Relaxed structures from a DFT study of interstitial Ta in WSe2 (P63/mmc)

They can include metastable forms and reference structures, such as a clean host or a free molecule. Learned potentials proposed many of the starting structures, and made any amorphous part.

A periodic cell (Se36TaW18, charge +1), relaxed in DD-RSH-CAM:
55
Lattice="9.9001 0 0 4.95 8.5737 0 0 0 13.1509" pbc="T T T"
Se 2.38 0.678 1.147
Se 7.593 0.698 1.131
Ta 9.937 1.085 1.45
Se 4.968 6.765 1.562
Se 4.988 0.991 1.74
Se 3.323 3.833 1.669
Se 6.642 3.835 1.674
Se 8.327 6.569 1.68
Se 11.54 6.582 1.681
Se 9.931 3.71 1.771
W 6.672 7.718 3.217
W 13.172 7.739 3.217
W 3.266 1.911 3.3
W 6.691 1.908 3.306
W 4.971 4.805 3.286
W 9.929 7.6 3.331
W 8.256 4.738 3.39
W 11.595 4.742 3.383
W 9.908 2.022 3.712
Se 4.981 0.99 4.937
Se 4.984 6.774 4.853
Se 3.377 3.836 4.985
Se 6.577 3.832 4.988
Se 8.239 6.716 4.966
Se 11.631 6.724 4.966
Se 1.75 0.928 5.059
Se 8.198 0.927 5.077
Se 9.937 4.042 5.18
Se 3.29 1.887 8.244
Se 6.607 1.887 8.244
Se 4.949 4.749 8.225
Se 8.262 4.739 8.25
Se 11.532 4.74 8.25
Se 6.603 7.606 8.245
Se 9.895 7.598 8.23
Se 13.19 7.606 8.247
Se 9.9 1.879 8.278
W 1.661 0.93 9.918
W 4.955 0.935 9.885
W 8.25 0.931 9.918
W 3.303 3.811 9.886
W 6.603 3.808 9.887
W 9.904 3.791 9.927
W 4.952 6.647 9.885
W 8.262 6.65 9.893
W 11.542 6.651 9.896
Se 3.321 1.908 11.526
Se 6.579 1.906 11.529
Se 4.948 4.747 11.545
Se 6.599 7.57 11.538
Se 13.195 7.574 11.537
Se 9.903 1.856 11.602
Se 8.241 4.745 11.559
Se 11.553 4.748 11.558
Se 9.894 7.604 11.552

A periodic cell (Se36TaW18, charge +1, net moment 2 μB), relaxed in DD-RSH-CAM:
55
Lattice="9.9001 0 0 4.95 8.5737 0 0 0 13.1509" pbc="T T T"
Se 4.952 0.956 1.687
Se 3.303 3.81 1.698
Se 6.604 3.816 1.69
Se 9.902 3.815 1.701
Se 8.251 6.675 1.705
Se 11.555 6.677 1.709
Se 1.621 0.958 1.784
Se 8.277 0.966 1.775
Se 4.956 6.673 1.768
W 3.321 1.905 3.355
W 6.572 1.913 3.354
W 9.889 1.97 3.43
W 4.948 4.742 3.356
W 8.256 4.764 3.36
W 11.54 4.761 3.36
W 6.62 7.592 3.413
W 9.895 7.631 3.358
W 13.178 7.601 3.407
Se 1.668 0.966 5.035
Se 4.955 0.963 5.021
Se 8.232 0.966 5.036
Se 3.307 3.807 5.013
Se 6.599 3.811 5.014
Se 4.951 6.646 5.037
Se 8.279 6.663 5.035
Se 11.531 6.664 5.03
Se 9.904 3.859 5.05
Se 3.318 1.91 8.114
Se 6.571 1.911 8.108
Se 9.899 1.928 8.107
Se 4.946 4.715 8.094
Se 8.25 4.763 8.131
Se 11.542 4.766 8.132
Se 6.618 7.608 8.108
Se 9.894 7.611 8.124
Se 13.182 7.608 8.109
W 1.672 0.972 9.737
W 8.229 0.981 9.731
W 4.96 6.604 9.714
W 4.954 0.942 9.787
W 3.309 3.813 9.785
W 6.593 3.809 9.784
W 9.902 3.832 9.788
W 8.277 6.661 9.791
W 11.528 6.668 9.789
Se 3.295 1.896 11.435
Se 6.598 1.899 11.439
Se 9.893 1.9 11.376
Se 4.948 4.758 11.443
Se 11.547 4.763 11.446
Se 6.573 7.607 11.37
Se 13.229 7.616 11.361
Se 8.246 4.758 11.455
Se 9.898 7.618 11.457
Ta 9.899 0.001 13.148
